Relaxed structures: Mo

Films of Mo with (110) faces were cut to different thicknesses. Each has the bulk's composition, and bare surfaces. The in-plane lattice was held at the bulk's, and all atoms relaxed.

The (110) surface of Mo (Im-3m), 4.5 Å film, relaxed in PBE (GPAW):
2
Lattice="2.7349 0 0 -0.9116 2.5785 0 0 0 15.2366" pbc="T T F"
Mo 0.912 1.289 6.614
Mo 0 0 8.623

The (110) surface of Mo (Im-3m), 8.9 Å film, relaxed in PBE (GPAW):
4
Lattice="2.7349 0 0 -0.9116 2.5785 0 0 0 19.71" pbc="T T F"
Mo 0.912 1.289 6.59
Mo 0 0 8.729
Mo 0.912 1.289 10.981
Mo 0 0 13.12

The (110) surface of Mo (Im-3m), 13.4 Å film, relaxed in PBE (GPAW):
6
Lattice="2.7349 0 0 -0.9116 2.5785 0 0 0 24.1833" pbc="T T F"
Mo 0.912 1.289 6.593
Mo 0 0 8.723
Mo 0.912 1.289 10.971
Mo 0 0 13.212
Mo 0.912 1.289 15.46
Mo 0 0 17.59

The (110) surface of Mo (Im-3m), 17.9 Å film, relaxed in PBE (GPAW):
8
Lattice="2.7349 0 0 -0.9116 2.5785 0 0 0 28.6566" pbc="T T F"
Mo 0.912 1.289 6.597
Mo 0 0 8.725
Mo 0.912 1.289 10.973
Mo 0 0 13.21
Mo 0.912 1.289 15.447
Mo 0 0 17.683
Mo 0.912 1.289 19.932
Mo 0 0 22.06
